Relaxed structures: Mg2InPN4

In Mg2InPN4, one In atom in 8 was replaced by Ge or Hg. All runs used one cell of 64 atoms, in which the atoms and the lattice relaxed.

Mg2InPN4 (Pmn21), relaxed in HSE06:
{"group": "Pmn2_1", "cell": {"a": 6.414, "b": 5.659, "c": 5.222}, "sites": [["In", "2a", 0, 0.647, 0.5012], ["Mg", "4b", 0.2472, 0.831, 0.9994], ["N", "2a", 0, 0.3112, 0.3215], ["N", "2a", 0, 0.6053, 0.915], ["N", "4b", 0.2084, 0.1818, 0.8958], ["P", "2a", 0, 0.3241, 0.0067]]}

Mg2InPN4 (Pmn21), relaxed in HISS:
{"group": "Pmn2_1", "cell": {"a": 6.379, "b": 5.637, "c": 5.194}, "sites": [["In", "2a", 0, 0.853, 0.0011], ["Mg", "4b", 0.2473, 0.6688, 0.4991], ["N", "2a", 0, 0.1872, 0.8213], ["N", "2a", 0, 0.8956, 0.4135], ["N", "4b", 0.209, 0.3171, 0.397], ["P", "2a", 0, 0.1757, 0.5066]]}

Ge substituting for In in Mg2InPN4 (Pmn21), 1 in 8, spin-polarized, relaxed in r2SCAN:
64
Lattice="-6.4346 -5.6524 -5.1952 6.4346 5.6639 -5.2078 6.4346 -5.6639 5.2078" pbc="T T T"
N 1.883 -1.028 -8.36
In 0 -1.998 -7.805
P 3.229 -1.822 -7.774
Mg 1.631 0.941 -7.829
N 3.248 -1.737 -6.131
N 1.338 1.011 -5.777
N -5.107 -4.62 -5.685
N -1.332 -4.614 -5.719
N 1.332 -4.614 -5.719
N 5.107 -4.62 -5.685
N 5.092 1.006 -5.721
N 0 -2.201 -5.639
P 6.435 -3.779 -5.151
In -3.21 -3.651 -5.203
In 3.21 -3.651 -5.203
Mg 1.618 -0.951 -5.205
Mg 4.862 -0.965 -5.153
In 3.208 1.974 -5.181
P 0 -3.786 -5.139
P 6.435 1.825 -5.149
N 0 -3.803 -3.491
N 6.435 -3.758 -3.451
N 6.435 1.739 -3.504
N -1.876 -6.664 -3.169
N 1.876 -6.664 -3.169
N 4.552 -6.692 -3.152
N 2.246 -0.899 -3.248
N -3.254 -3.436 -3.034
N 3.254 -3.436 -3.034
N 4.865 -1.172 -3.025
N 8.004 -1.172 -3.025
N 3.21 2.224 -3.02
In 0 -7.604 -2.585
P 3.206 -7.486 -2.566
Mg -1.619 -4.661 -2.592
Mg 1.619 -4.661 -2.592
Mg 4.804 -4.723 -2.621
Ge 6.435 -2.1 -2.554
P 3.354 -1.855 -2.554
P 9.515 -1.855 -2.554
In 0 -1.809 -2.621
Mg 1.598 0.944 -2.608
Mg 4.819 0.918 -2.594
Mg 8.05 0.918 -2.594
N 3.186 -7.401 -0.923
N 3.244 -1.775 -0.916
N 9.626 -1.775 -0.916
N 5.097 -4.653 -0.569
N 6.435 -2.27 -0.646
N 1.343 -4.658 -0.513
N 0 -7.878 -0.448
N 0 -2.252 -0.411
Mg 4.817 -6.615 0.003
P 6.435 -3.856 -0.021
In 3.226 -3.69 0.027
Mg 1.592 -0.98 -0.024
Mg 4.862 -0.954 -0.035
Mg 8.007 -0.954 -0.035
Mg 11.277 -0.98 -0.024
Mg 1.573 -6.629 0.055
N 6.435 -3.827 1.62
N 4.189 -6.563 1.96
N 3.225 -3.44 2.188
Mg 4.837 -4.719 2.6

Ge substituting for In in Mg2InPN4 (Pmn21), 1 in 8, spin-polarized, relaxed in PBEsol:
64
Lattice="-6.4252 -5.6638 -5.2028 6.4252 5.6724 -5.2123 6.4252 -5.6724 5.2123" pbc="T T T"
N 1.875 -1.03 -8.371
In 0 -2.003 -7.812
P 3.221 -1.831 -7.783
Mg 1.629 0.94 -7.837
N 3.239 -1.751 -6.135
N 1.34 1.009 -5.782
N -5.097 -4.632 -5.694
N -1.334 -4.629 -5.73
N 1.334 -4.629 -5.73
N 5.097 -4.632 -5.694
N 0 -2.208 -5.652
N 5.081 1.006 -5.73
P 6.425 -3.784 -5.158
In -3.204 -3.661 -5.207
In 3.204 -3.661 -5.207
Mg 1.61 -0.955 -5.208
Mg 4.851 -0.967 -5.161
P 6.425 1.832 -5.158
In 3.204 1.974 -5.184
P 0 -3.797 -5.15
N 0 -3.813 -3.498
N 6.425 -3.762 -3.457
N 6.425 1.75 -3.509
N -1.872 -6.674 -3.172
N 1.872 -6.674 -3.172
N 4.55 -6.702 -3.159
N 2.214 -0.903 -3.238
N -3.247 -3.444 -3.045
N 3.247 -3.444 -3.045
N 4.848 -1.166 -3.034
N 8.003 -1.166 -3.034
N 3.207 2.226 -3.028
In 0 -7.616 -2.588
P 3.204 -7.503 -2.571
Mg -1.617 -4.672 -2.596
Mg 1.617 -4.672 -2.596
Mg 4.796 -4.732 -2.624
Ge 6.425 -2.099 -2.561
P 3.343 -1.861 -2.557
P 9.508 -1.861 -2.557
In 0 -1.823 -2.628
Mg 4.81 0.921 -2.598
Mg 8.04 0.921 -2.598
Mg 1.598 0.956 -2.606
N 3.186 -7.423 -0.922
N 3.239 -1.788 -0.914
N 9.611 -1.788 -0.914
N 5.086 -4.663 -0.57
N 6.425 -2.271 -0.648
N 0 -7.888 -0.453
N 1.344 -4.667 -0.517
N 0 -2.252 -0.425
Mg 4.815 -6.628 0.004
P 6.425 -3.858 -0.022
In 3.221 -3.698 0.028
Mg 1.589 -0.982 -0.025
Mg 4.856 -0.958 -0.031
Mg 7.995 -0.958 -0.031
Mg 11.261 -0.982 -0.025
Mg 1.574 -6.639 0.051
N 6.425 -3.828 1.625
N 4.211 -6.575 1.974
N 3.218 -3.447 2.184
Mg 4.827 -4.716 2.606

Ge substituting for In in Mg2InPN4 (Pmn21), 1 in 8, spin-polarized, relaxed in HSE06:
64
Lattice="-6.4173 -5.6483 -5.1869 6.4173 5.6595 -5.1991 6.4173 -5.6595 5.1991" pbc="T T T"
N 1.873 -1.031 -8.342
In 0 -2.002 -7.792
P 3.22 -1.822 -7.762
Mg 1.627 0.939 -7.815
N 3.239 -1.742 -6.122
N 1.338 1.015 -5.763
N -5.089 -4.612 -5.67
N -1.332 -4.607 -5.705
N 1.332 -4.607 -5.705
N 5.089 -4.612 -5.67
N 5.074 1.009 -5.707
N 0 -2.205 -5.638
In -3.202 -3.644 -5.194
In 3.202 -3.644 -5.194
Mg 1.612 -0.949 -5.196
In 3.199 1.977 -5.172
P 0 -3.783 -5.133
P 6.417 -3.776 -5.141
Mg 4.848 -0.963 -5.145
P 6.417 1.824 -5.142
N 0 -3.796 -3.488
N 6.417 1.741 -3.501
N 6.417 -3.752 -3.447
N -1.866 -6.663 -3.158
N 1.866 -6.663 -3.158
N 2.235 -0.903 -3.238
N 4.544 -6.691 -3.143
N -3.247 -3.43 -3.036
N 3.247 -3.43 -3.036
N 4.853 -1.174 -3.016
N 7.982 -1.174 -3.016
N 3.201 2.227 -3.023
In 0 -7.605 -2.579
P 3.197 -7.482 -2.563
Mg -1.615 -4.658 -2.588
Mg 1.615 -4.658 -2.588
Mg 4.79 -4.72 -2.616
Ge 6.417 -2.101 -2.55
P 3.347 -1.853 -2.551
P 9.487 -1.853 -2.551
In 0 -1.815 -2.616
Mg 1.593 0.943 -2.604
Mg 4.806 0.917 -2.59
Mg 8.028 0.917 -2.59
N 3.178 -7.401 -0.923
N 3.237 -1.779 -0.916
N 9.598 -1.779 -0.916
N 5.079 -4.645 -0.564
N 6.417 -2.272 -0.649
N 0 -7.876 -0.451
N 1.343 -4.65 -0.508
N 0 -2.255 -0.419
Mg 4.805 -6.609 0.003
P 6.417 -3.851 -0.022
In 3.218 -3.682 0.027
Mg 1.587 -0.979 -0.025
Mg 4.849 -0.952 -0.033
Mg 7.986 -0.952 -0.033
Mg 11.247 -0.979 -0.025
Mg 1.57 -6.623 0.054
N 6.417 -3.819 1.615
N 4.183 -6.562 1.961
N 3.216 -3.433 2.176
Mg 4.824 -4.717 2.595

Ge substituting for In in Mg2InPN4 (Pmn21), 1 in 8, spin-polarized, relaxed in HISS:
64
Lattice="-6.3832 -5.6254 -5.1582 6.3832 5.6369 -5.1707 6.3832 -5.6369 5.1707" pbc="T T T"
N 1.86 -1.034 -8.29
Mg 1.618 0.933 -7.774
In 0 -1.992 -7.75
P 3.204 -1.816 -7.72
N 3.222 -1.744 -6.09
N -1.328 -4.581 -5.666
N 1.328 -4.581 -5.666
N 1.334 1.017 -5.726
N 5.043 1.012 -5.67
N -5.059 -4.587 -5.631
N 5.059 -4.587 -5.631
N 0 -2.199 -5.615
In -3.186 -3.629 -5.165
In 3.186 -3.629 -5.165
Mg 1.605 -0.944 -5.169
P 0 -3.763 -5.104
P 6.383 -3.76 -5.111
Mg 4.822 -0.958 -5.119
P 6.383 1.817 -5.116
In 3.182 1.969 -5.145
N 0 -3.765 -3.469
N 6.383 1.745 -3.484
N 6.383 -3.727 -3.427
N 2.222 -0.909 -3.215
N 4.523 -6.671 -3.12
N -1.853 -6.642 -3.135
N 1.853 -6.642 -3.135
N -3.234 -3.413 -3.026
N 3.234 -3.413 -3.026
N 4.832 -1.177 -2.994
N 7.935 -1.177 -2.994
N 3.183 2.222 -3.014
In 0 -7.574 -2.564
Mg 4.766 -4.704 -2.603
Mg -1.607 -4.638 -2.576
Mg 1.607 -4.638 -2.576
In 0 -1.806 -2.598
Mg 1.581 0.934 -2.593
Mg 4.781 0.913 -2.577
Mg 7.985 0.913 -2.577
P 3.179 -7.453 -2.549
Ge 6.383 -2.092 -2.536
P 3.332 -1.848 -2.537
P 9.435 -1.848 -2.537
N 3.161 -7.381 -0.919
N 3.222 -1.781 -0.911
N 9.544 -1.781 -0.911
N 6.383 -2.268 -0.653
N 5.049 -4.62 -0.555
N 0 -7.849 -0.454
N 1.34 -4.625 -0.5
N 0 -2.251 -0.428
Mg 4.778 -6.581 0.002
P 6.383 -3.833 -0.022
In 3.202 -3.668 0.026
Mg 1.58 -0.973 -0.026
Mg 11.186 -0.973 -0.026
Mg 4.823 -0.947 -0.034
Mg 7.943 -0.947 -0.034
Mg 1.561 -6.595 0.052
N 6.383 -3.791 1.603
N 4.161 -6.546 1.956
N 3.201 -3.415 2.157
Mg 4.802 -4.702 2.578

Hg substituting for In in Mg2InPN4 (Pmn21), 1 in 8, spin-polarized, relaxed in r2SCAN:
64
Lattice="-6.4666 -5.6589 -5.2364 6.4666 5.6535 -5.2306 6.4666 -5.6535 5.2306" pbc="T T T"
N 1.896 -1.014 -8.391
In 0 -1.978 -7.852
P 3.23 -1.833 -7.816
Mg 1.619 0.997 -7.848
N 3.235 -1.762 -6.168
N -5.12 -4.638 -5.809
N -1.344 -4.633 -5.784
N 1.344 -4.633 -5.784
N 5.12 -4.638 -5.809
N 1.342 1.017 -5.77
N 5.131 1.017 -5.784
N 0 -2.236 -5.679
P 0 -3.832 -5.2
P 6.467 -3.848 -5.206
In -3.239 -3.676 -5.228
In 3.239 -3.676 -5.228
Mg 1.599 -0.979 -5.24
Mg 4.867 -0.969 -5.237
P 6.467 1.827 -5.193
In 3.248 1.981 -5.224
N 6.467 -3.956 -3.583
N 0 -3.92 -3.553
N 6.467 1.759 -3.546
N -1.894 -6.687 -3.176
N 1.894 -6.687 -3.176
N 4.571 -6.668 -3.161
N 1.845 -1.046 -3.165
N 4.455 -0.971 -3.193
N 8.478 -0.971 -3.193
N -3.219 -3.434 -3.054
N 3.219 -3.434 -3.054
N 3.238 2.228 -3.056
Hg 6.467 -1.804 -2.712
In 0 -7.637 -2.633
P 3.236 -7.487 -2.586
Mg -1.634 -4.708 -2.625
Mg 1.634 -4.708 -2.625
Mg 4.848 -4.657 -2.617
In 0 -2.014 -2.599
P 3.19 -1.838 -2.583
Mg 1.659 0.941 -2.619
Mg 4.841 0.962 -2.614
Mg 8.092 0.962 -2.614
N 3.231 -7.416 -0.938
N 3.215 -1.764 -0.934
N 9.718 -1.764 -0.934
N 1.336 -4.636 -0.553
N 0 -7.898 -0.458
N 5.125 -4.637 -0.54
N 0 -2.228 -0.427
N 6.467 -2.245 -0.262
Mg 1.6 -6.623 -0.006
Mg 4.867 -6.633 -0.01
In 3.219 -3.673 0.007
Mg 1.593 -0.954 0.007
Mg 4.846 -0.954 -0.025
Mg 8.087 -0.954 -0.025
Mg 11.34 -0.954 0.007
P 6.467 -3.878 0.062
N 6.467 -3.93 1.702
N 4.622 -6.7 2.065
N 3.228 -3.425 2.175
P 3.276 -7.491 2.648
Mg 4.808 -4.712 2.612

Hg substituting for In in Mg2InPN4 (Pmn21), 1 in 8, spin-polarized, relaxed in PBEsol (doubtful):
64
Lattice="-6.4424 -5.6683 -5.2417 6.4424 5.6692 -5.2426 6.4424 -5.6692 5.2426" pbc="T T T"
N 1.88 -1.006 -8.4
In 0 -1.979 -7.855
Mg 1.609 1.008 -7.851
P 3.218 -1.833 -7.828
N 3.226 -1.768 -6.176
N -5.094 -4.648 -5.812
N -1.344 -4.642 -5.791
N 1.344 -4.642 -5.791
N 5.094 -4.648 -5.812
N 1.341 1.021 -5.776
N 5.106 1.023 -5.792
N 0 -2.237 -5.691
P 0 -3.835 -5.208
P 6.442 -3.842 -5.226
In -3.224 -3.676 -5.233
In 3.224 -3.676 -5.233
Mg 1.594 -0.968 -5.241
Mg 4.861 -0.972 -5.235
P 6.442 1.838 -5.203
In 3.227 1.99 -5.232
N 0 -3.919 -3.556
N 6.442 -3.938 -3.596
N 6.442 1.777 -3.552
N -1.888 -6.696 -3.181
N 1.888 -6.696 -3.181
N 4.562 -6.675 -3.157
N 1.832 -1.049 -3.166
N 4.447 -0.969 -3.207
N 8.438 -0.969 -3.207
N -3.209 -3.44 -3.068
N 3.209 -3.44 -3.068
N 3.23 2.237 -3.068
In 0 -7.668 -2.661
P 3.224 -7.502 -2.586
Mg -1.63 -4.721 -2.623
Mg 1.63 -4.721 -2.623
Mg 4.833 -4.661 -2.608
In 0 -2.019 -2.597
Hg 6.442 -1.856 -2.622
P 3.187 -1.837 -2.592
Mg 1.647 0.94 -2.627
Mg 4.824 0.956 -2.62
Mg 8.06 0.956 -2.62
N 3.217 -7.437 -0.933
N 3.206 -1.774 -0.937
N 9.679 -1.774 -0.937
N 0 -7.917 -0.486
N 1.336 -4.647 -0.55
N 5.101 -4.648 -0.533
N 0 -2.232 -0.433
N 6.442 -2.242 -0.314
Mg 1.582 -6.641 0.007
Mg 4.848 -6.637 0.002
In 3.215 -3.679 0.011
Mg 1.592 -0.954 0.011
Mg 4.846 -0.965 -0.026
Mg 8.039 -0.965 -0.026
Mg 11.293 -0.954 0.011
P 6.442 -3.849 0.066
N 6.442 -3.947 1.716
N 4.611 -6.718 2.077
N 3.212 -3.433 2.174
Mg 4.795 -4.729 2.616
P 3.256 -7.507 2.65

Hg substituting for In in Mg2InPN4 (Pmn21), 1 in 8, spin-polarized, relaxed in HSE06:
64
Lattice="-6.4462 -5.6561 -5.2315 6.4462 5.653 -5.2282 6.4462 -5.653 5.2282" pbc="T T T"
N 1.885 -1.017 -8.382
In 0 -1.981 -7.846
P 3.22 -1.832 -7.812
Mg 1.612 0.996 -7.846
N 3.224 -1.767 -6.167
N -5.1 -4.633 -5.798
N -1.344 -4.627 -5.774
N 1.344 -4.627 -5.774
N 5.1 -4.633 -5.798
N 1.343 1.018 -5.764
N 5.11 1.023 -5.777
N 0 -2.239 -5.683
P 0 -3.829 -5.196
P 6.446 -3.845 -5.2
In -3.23 -3.668 -5.223
In 3.23 -3.668 -5.223
Mg 1.595 -0.982 -5.234
Mg 4.847 -0.964 -5.239
P 6.446 1.829 -5.191
In 3.239 1.987 -5.219
N 0 -3.911 -3.552
N 6.446 -3.945 -3.578
N 6.446 1.765 -3.547
N -1.883 -6.687 -3.166
N 1.883 -6.687 -3.166
N 4.561 -6.67 -3.154
N 1.837 -1.047 -3.157
N 4.45 -0.974 -3.185
N 8.442 -0.974 -3.185
N -3.21 -3.428 -3.06
N 3.21 -3.428 -3.06
N 3.227 2.233 -3.063
Hg 6.446 -1.801 -2.772
In 0 -7.637 -2.615
P 3.226 -7.485 -2.584
Mg -1.629 -4.704 -2.623
Mg 1.629 -4.704 -2.623
Mg 4.834 -4.657 -2.618
In 0 -2.017 -2.595
P 3.182 -1.838 -2.582
Mg 1.656 0.941 -2.612
Mg 4.825 0.963 -2.612
Mg 8.067 0.963 -2.612
N 3.222 -7.42 -0.939
N 3.207 -1.769 -0.934
N 9.685 -1.769 -0.934
N 0 -7.897 -0.461
N 1.336 -4.63 -0.549
N 5.104 -4.635 -0.535
N 0 -2.232 -0.435
N 6.446 -2.256 -0.23
Mg 1.599 -6.617 -0.011
Mg 4.851 -6.635 -0.006
In 3.208 -3.666 0.01
Mg 1.587 -0.953 0.006
Mg 11.305 -0.953 0.006
Mg 4.822 -0.946 -0.019
Mg 8.07 -0.946 -0.019
P 6.446 -3.897 0.067
N 6.446 -3.923 1.701
N 4.609 -6.7 2.071
N 3.219 -3.42 2.165
P 3.264 -7.491 2.647
Mg 4.79 -4.712 2.616

Hg substituting for In in Mg2InPN4 (Pmn21), 1 in 8, spin-polarized, relaxed in HISS:
64
Lattice="-6.408 -5.6323 -5.2038 6.408 5.6338 -5.2055 6.408 -5.6338 5.2055" pbc="T T T"
N 1.87 -1.018 -8.336
In 0 -1.971 -7.807
P 3.201 -1.824 -7.774
Mg 1.6 0.994 -7.811
N 3.203 -1.767 -6.139
N -5.065 -4.606 -5.76
N 5.065 -4.606 -5.76
N -1.341 -4.6 -5.739
N 1.341 -4.6 -5.739
N 0 -2.233 -5.663
N 1.338 1.022 -5.729
N 5.075 1.03 -5.745
P 0 -3.81 -5.17
P 6.408 -3.825 -5.172
In -3.212 -3.649 -5.195
In 3.212 -3.649 -5.195
Mg 1.586 -0.976 -5.207
Mg 4.814 -0.954 -5.221
P 6.408 1.826 -5.168
In 3.218 1.984 -5.194
N 6.408 -3.915 -3.559
N 0 -3.886 -3.536
N 6.408 1.769 -3.534
N 4.429 -0.978 -3.166
N 8.386 -0.978 -3.166
N -1.867 -6.668 -3.14
N 1.867 -6.668 -3.14
N 4.538 -6.652 -3.131
N -3.191 -3.409 -3.053
N 3.191 -3.409 -3.053
N 1.824 -1.05 -3.133
N 3.207 2.23 -3.059
Hg 6.408 -1.776 -2.795
In 0 -7.614 -2.593
P 3.207 -7.457 -2.569
Mg -1.619 -4.687 -2.61
Mg 1.619 -4.687 -2.61
Mg 4.808 -4.639 -2.605
In 0 -2.009 -2.582
P 3.165 -1.832 -2.569
P 9.651 -1.832 -2.569
Mg 1.644 0.935 -2.598
Mg 4.796 0.96 -2.602
Mg 8.02 0.96 -2.602
N 3.205 -7.401 -0.934
N 3.191 -1.772 -0.931
N 9.625 -1.772 -0.931
N 0 -7.87 -0.463
N 1.333 -4.604 -0.539
N 5.07 -4.612 -0.523
N 0 -2.229 -0.441
N 6.408 -2.251 -0.216
Mg 1.594 -6.588 -0.016
Mg 4.822 -6.61 -0.002
In 3.19 -3.65 0.011
Mg 1.578 -0.948 0.005
Mg 4.788 -0.935 -0.015
Mg 8.028 -0.935 -0.015
Mg 11.238 -0.948 0.005
P 6.408 -3.893 0.079
N 6.408 -3.903 1.698
N 4.584 -6.684 2.072
N 3.201 -3.404 2.146
Mg 4.764 -4.699 2.608
